Crystal record: Be2ZnCdSi4P8 (C2)

This crystal was modelled from BeZnSi2P4 (I-4) by rearranging the Si and Zn atoms into a pattern of space group Ama2, then replacing 50% of the Zn by Cd in an ordered pattern.

The geometry is from r2SCAN (VASP, 450 eV cutoff) under symmetry constraints. Values from PBEsol (GPAW) and the machine-learned potential PET-OMat-S follow a separate relaxation.

Computing times, on virtual CPUs of a shared AMD EPYC server
Method | k-points | One run
r2SCAN (VASP) | 5×5×4 | not given
r2SCAN (GPAW) | 5×5×4 | 10 min on 8 CPUs
PBEsol (GPAW) | 5×5×4 | 3.9 min on 2 CPUs
MVS (VASP) | 5×5×4 | not given
r2SCAN+rVV10 (VASP) | 5×5×4 | not given
HSE06 (VASP) | 6×6×4 | not given
PET-OMat-S | n/a | under 1 s on 1 CPU
One run is the wall time to compute the 16-atom cell from scratch, at fixed geometry with those k-points, plus any analysis of its bands, orbitals and charges, which differs between methods. HSE06 (VASP) takes its exact exchange from every second k-point along each axis.

The formation energy's elemental references include orthorhombic P. The density of states is a broadened average over interpolated bands, and can be 20% or more from the value at the Fermi level itself.

data_Be2ZnCdSi4P8
_symmetry_space_group_name_H-M 'C2'
_symmetry_Int_Tables_number 5
_cell_length_a 7.491
_cell_length_b 10.602
_cell_length_c 7.461
_cell_angle_alpha 90
_cell_angle_beta 90.08
_cell_angle_gamma 90
loop_
_atom_site_label
_atom_site_fract_x
_atom_site_fract_y
_atom_site_fract_z
Be1 0.2383 0.253 0.2458
Si1 0.2299 0.2491 0.7535
Si2 0 0.4919 0
Cd1 0 0.0066 0.5
P1 0.0005 0.6274 0.2498
P2 0.011 0.1381 0.2347
P3 0.2521 0.373 0.0032
P4 0.2399 0.3634 0.4962
Zn1 0 0.0036 0
Si3 0 0.4899 0.5

Method | Formation energy (eV/atom) | Volume per atom (Å³) | Bulk modulus (GPa) | Density of states within 0.4 eV of E_F (states/eV per atom)
r2SCAN | −0.276 | 18.52 | n/a | 0.08
PBEsol | −0.218 | 18.32 | n/a | 0.12
PET-OMat-S | −0.228 | 18.81 | 79 | n/a

It has no band gap in r2SCAN.

At 0 K, PET-OMat-S finds no imaginary vibration in a supercell of 64 atoms.